Tetragonal PbSn2Mg2Te5 from first principles

PbSn2Mg2Te5 was built from PbSn2Zn2Te5 (I4mm; itself made from PbSn4Te5 by substitution) by replacing Zn by Mg.

Method
The geometry is from r2SCAN (VASP, 450 eV cutoff) under symmetry constraints. Single-point runs followed with G0W0@HSE06 (VASP). Values from PBEsol (VASP) follow a separate relaxation.

Computing times, on virtual CPUs of a shared AMD EPYC server
Method | k-points | One run
r2SCAN (VASP) | 7×7×7 | 4.5 min on 8 CPUs
PBEsol (VASP) | 7×7×7 | 3.4 min on 2 CPUs
HSE06 (VASP) | 4×4×4 | 23 min on 16 CPUs
G0W0@HSE06 (VASP) | 3×3×3 | 77 min on 16 CPUs
evGW0@r2SCAN (VASP) | 3×3×3 | 25 min on 16 CPUs
One run is the wall time to compute the 10-atom cell from scratch, at fixed geometry with those k-points, plus any analysis of its bands, orbitals and charges, which differs between methods.

The G0W0@HSE06 k-mesh misses a band edge, which was reached by a step of 0.34 eV along the r2SCAN bands. Spin-orbit coupling is left out of the properties listed below, though the crystal holds Pb and Te.

Properties
Property | Method and value
Band gap (eV) | r2SCAN gives 0.54, G0W0@HSE06 gives 0.80, PBEsol gives 0.29
Formation energy (eV/atom) | r2SCAN gives −0.563, PBEsol gives −0.490
Volume per atom (Å³) | r2SCAN gives 30.78, PBEsol gives 29.77
Harmonic-mean electron mass (m_e) | r2SCAN gives 0.262

In r2SCAN the gap is indirect; the valence edge is mainly Te p and Sn s. The self-consistent evGW0@r2SCAN in the program VASP gives a band gap of 0.63 eV.

Stability
At 0 K, the machine-learned potential PET-OMat-S finds it unstable, with imaginary vibration at the zone centre (down to 32i cm⁻¹).

Structure
The crystal is tetragonal, I4mm (No. 107), with a = 4.458 Å, c = 30.968 Å. Its sites are Mg 2a (0, 0, 0.6022), 2a (0, 0, 0.1984); Sn 2a (0, 0, 0.7960), 2a (0, 0, 0.3989); Te 2a (0, 0, 0.8983), 2a (0, 0, 0.5067), 2a (0, 0, 0.1057), 2a (0, 0, 0.6965), 2a (0, 0, 0.2947); Pb 2a (0, 0, 0.0027).